Relaxed structures: Cu2HgGeSe3Te

The Se and Te atoms of Cu2HgGeSe3Te were arranged in different patterns on the sites that they share. All patterns used one cell of 16 atoms with 8 of these sites, and the atoms and the lattice relaxed.

Cu2HgGeSe3Te (Cm), relaxed in PBEsol (Quantum ESPRESSO):
{"group": "Cm", "cell": {"a": 8.276, "b": 8.273, "c": 6.931, "beta": 125.92}, "sites": [["Cu", "4b", 0.4957, 0.2656, 0.9978], ["Ge", "2a", 0.0219, 0, 0.5185], ["Hg", "2a", 0.0083, 0.5, 0.5189], ["Se", "2a", 0.1094, 0, 0.2408], ["Se", "4b", 0.1439, 0.2311, 0.7874], ["Te", "2a", 0.1332, 0.5, 0.2241]]}

Cu2HgGeSe3Te (Amm2), relaxed in PBEsol (Quantum ESPRESSO):
{"group": "Amm2", "cell": {"a": 8.286, "b": 8.283, "c": 11.221}, "sites": [["Cu", "8f", 0.2484, 0.234, 0.4923], ["Ge", "2a", 0, 0, 0.2362], ["Ge", "2b", 0.5, 0, 0.7288], ["Hg", "2a", 0, 0, 0.7294], ["Hg", "2b", 0.5, 0, 0.2325], ["Se", "4c", 0.2327, 0, 0.3713], ["Se", "4d", 0, 0.2313, 0.0987], ["Se", "4e", 0.5, 0.2301, 0.5966], ["Te", "4c", 0.2641, 0, 0.8791]]}

Cu2HgGeSe3Te (Aem2), relaxed in PBEsol (Quantum ESPRESSO):
{"group": "Aem2", "cell": {"a": 8.274, "b": 8.259, "c": 11.246}, "sites": [["Cu", "4a", 0, 0, 0.2287], ["Cu", "4b", 0.5, 0, 0.2573], ["Ge", "4c", 0.2372, 0.25, 0.9819], ["Hg", "4c", 0.2454, 0.25, 0.4818], ["Se", "4c", 0.0152, 0.25, 0.122], ["Se", "8d", 0.2412, 0.0188, 0.8474], ["Te", "4c", 0.4833, 0.25, 0.1274]]}

Cu2HgGeSe3Te (Ama2), relaxed in PBEsol (Quantum ESPRESSO):
{"group": "Ama2", "cell": {"a": 8.271, "b": 8.268, "c": 11.265}, "sites": [["Cu", "4a", 0, 0, 0.2435], ["Cu", "4a", 0, 0, 0.7184], ["Ge", "4b", 0.25, 0.2535, 0.9918], ["Hg", "4b", 0.25, 0.2421, 0.4913], ["Se", "4b", 0.25, 0.4801, 0.8528], ["Se", "8c", 0.0187, 0.2452, 0.1256], ["Te", "4b", 0.25, 0.0123, 0.845]]}
